Relaxed structures: Ga7P4Sb3

In Ga7P4Sb3, one Sb atom in 9 (site 1 of 3) was replaced by Si or As. All runs used one cell of 42 atoms, in which the atoms and the lattice relaxed.

Si substituting for Sb (site 1 of 3) in Ga7P4Sb3 (Cm), 1 in 9, relaxed in r2SCAN:
42
Lattice="-6.0408 -3.4894 0.0003 -6.0394 3.4868 0.0005 2.0146 -1.1632 -23.286" pbc="T T T"
Sb -6.04 -3.434 -22.406
Sb -8.005 -0.03 -22.405
Sb -4.074 -0.03 -22.406
Ga -6.039 -3.479 -19.764
Ga -8.042 -0.008 -19.763
Ga -4.035 -0.007 -19.764
P -4.02 -2.33 -19.026
P -6.038 1.167 -19.026
P -2.018 1.158 -19.026
Ga -4.023 -2.329 -16.682
Ga -6.038 1.165 -16.682
Ga -2.015 1.159 -16.682
Sb -6.04 -1.164 -15.622
Sb -2.013 -1.164 -15.613
Sb -4.025 2.324 -15.613
Ga -6.04 -1.164 -12.969
Ga -2.013 -1.164 -12.963
Ga -4.025 2.324 -12.963
P -8.052 -0.002 -12.242
P -4.027 -0.002 -12.246
P 0.001 0 -12.246
Ga -8.052 -0.002 -9.864
Ga -4.027 -0.002 -9.87
Ga 0.001 0 -9.87
P -4.029 -2.325 -9.149
P -6.037 1.163 -9.149
P -2.013 1.159 -9.15
Ga -8.054 -2.325 -6.773
Ga -4.026 -2.327 -6.772
Ga -6.042 1.161 -6.773
P -10.064 -1.162 -6.048
P -6.045 -1.161 -6.049
P -2.014 -1.167 -6.049
Ga -2.01 -1.33 -3.69
Ga -9.921 -1.084 -3.69
Ga -6.182 -1.082 -3.69
Si -8.055 -0.001 -2.748
Sb -4.027 -0.001 -2.731
Sb 0 0 -2.731
Ga -8.053 -0.002 -0.362
Ga -4.026 -0.001 -0.131
Ga 0.001 -0.001 -0.131

Si substituting for Sb (site 1 of 3) in Ga7P4Sb3 (Cm), 1 in 9, relaxed in PBEsol:
42
Lattice="-6.0216 -3.4766 0.0001 -6.0216 3.4766 0.0002 2.0079 -1.1593 -23.2334" pbc="T T T"
Sb -6.021 -3.417 -22.347
Sb -7.976 -0.03 -22.347
Sb -4.066 -0.03 -22.347
Ga -6.021 -3.466 -19.709
Ga -8.018 -0.006 -19.708
Ga -4.023 -0.006 -19.709
P -4.008 -2.322 -18.984
P -6.021 1.166 -18.984
P -2.013 1.155 -18.984
Ga -4.01 -2.32 -16.645
Ga -6.021 1.163 -16.645
Ga -2.011 1.156 -16.645
Sb -6.022 -1.159 -15.575
Sb -2.007 -1.16 -15.564
Sb -4.014 2.318 -15.564
Ga -6.021 -1.159 -12.925
Ga -2.007 -1.16 -12.918
Ga -4.013 2.318 -12.918
P -6.021 -3.476 -12.22
P -8.027 -0.001 -12.215
P -4.014 -0.001 -12.22
Ga -6.021 -3.476 -9.85
Ga -8.028 -0.001 -9.844
Ga -4.014 -0.001 -9.85
P -4.016 -2.317 -9.134
P -6.018 1.161 -9.134
P -2.007 1.155 -9.135
Ga -8.03 -2.315 -6.764
Ga -4.013 -2.319 -6.764
Ga -6.025 1.158 -6.764
P -10.034 -1.157 -6.046
P -6.025 -1.157 -6.046
P -2.008 -1.162 -6.046
Ga -2.006 -1.324 -3.696
Ga -9.892 -1.077 -3.696
Ga -6.164 -1.077 -3.696
Si -8.029 0 -2.743
Sb -4.014 0 -2.727
Sb 0 0 -2.727
Ga -8.028 0 -0.367
Ga -4.014 0 -0.133
Ga 0 0 -0.133

As substituting for Sb (site 1 of 3) in Ga7P4Sb3 (Cm), 1 in 9, relaxed in r2SCAN:
42
Lattice="-6.0698 -3.5046 0.0001 -6.0696 3.5043 0.0003 2.024 -1.1686 -23.1954" pbc="T T T"
Sb -6.07 -3.467 -22.325
Sb -8.059 -0.02 -22.325
Sb -4.079 -0.019 -22.325
Ga -6.069 -3.489 -19.672
Ga -8.078 -0.009 -19.672
Ga -4.06 -0.009 -19.672
P -4.038 -2.341 -18.955
P -6.069 1.177 -18.955
P -2.03 1.163 -18.955
Ga -4.042 -2.339 -16.603
Ga -6.069 1.173 -16.603
Ga -2.027 1.165 -16.603
Sb -6.07 -1.168 -15.578
Sb -2.023 -1.169 -15.566
Sb -4.045 2.336 -15.566
Ga -10.115 -1.168 -12.92
Ga -6.07 -1.168 -12.927
Ga -2.023 -1.169 -12.92
P -6.069 -3.504 -12.212
P -8.092 -0.001 -12.205
P -4.047 -0.001 -12.212
Ga -6.069 -3.504 -9.844
Ga -8.092 -0.001 -9.835
Ga -4.047 -0.001 -9.844
P -4.05 -2.334 -9.121
P -6.065 1.171 -9.121
P -2.023 1.162 -9.121
Ga -4.048 -2.335 -6.753
Ga -6.068 1.169 -6.753
Ga -2.024 1.166 -6.753
P -10.104 -1.161 -6.029
P -6.083 -1.161 -6.03
P -2.024 -1.183 -6.03
Ga -2.023 -1.273 -3.674
Ga -10.025 -1.116 -3.674
Ga -6.161 -1.116 -3.674
As -8.093 0 -2.755
Sb -4.046 0 -2.709
Sb 0 0 -2.709
Ga -8.093 0 -0.286
Ga -4.047 0 -0.106
Ga 0 0 -0.106

As substituting for Sb (site 1 of 3) in Ga7P4Sb3 (Cm), 1 in 9, relaxed in PBEsol:
42
Lattice="-6.0507 -3.4933 0.0002 -6.0507 3.4934 0.0004 2.0179 -1.1651 -23.1332" pbc="T T T"
Sb -6.05 -3.452 -22.254
Sb -8.031 -0.021 -22.254
Sb -4.069 -0.021 -22.254
Ga -6.049 -3.477 -19.606
Ga -8.052 -0.009 -19.605
Ga -4.047 -0.009 -19.606
P -4.024 -2.335 -18.906
P -6.049 1.174 -18.905
P -2.024 1.159 -18.906
Ga -4.029 -2.332 -16.56
Ga -6.049 1.17 -16.56
Ga -2.021 1.161 -16.56
Sb -6.05 -1.165 -15.524
Sb -2.016 -1.166 -15.511
Sb -4.032 2.329 -15.51
Ga -10.083 -1.164 -12.869
Ga -6.051 -1.164 -12.878
Ga -2.016 -1.166 -12.87
P -6.05 -3.493 -12.176
P -8.066 -0.001 -12.168
P -4.034 -0.001 -12.176
Ga -6.05 -3.493 -9.81
Ga -8.066 -0.001 -9.799
Ga -4.034 -0.001 -9.81
P -4.037 -2.327 -9.105
P -6.046 1.167 -9.105
P -2.017 1.159 -9.105
Ga -4.036 -2.327 -6.743
Ga -6.049 1.166 -6.743
Ga -2.018 1.162 -6.743
P -10.073 -1.157 -6.028
P -6.063 -1.157 -6.029
P -2.018 -1.178 -6.029
Ga -2.017 -1.268 -3.681
Ga -9.995 -1.113 -3.681
Ga -6.14 -1.113 -3.681
As -8.067 0 -2.755
Sb -4.034 0 -2.706
Sb 0 0 -2.707
Ga -8.068 0 -0.297
Ga -4.034 0 -0.112
Ga 0 0 -0.112
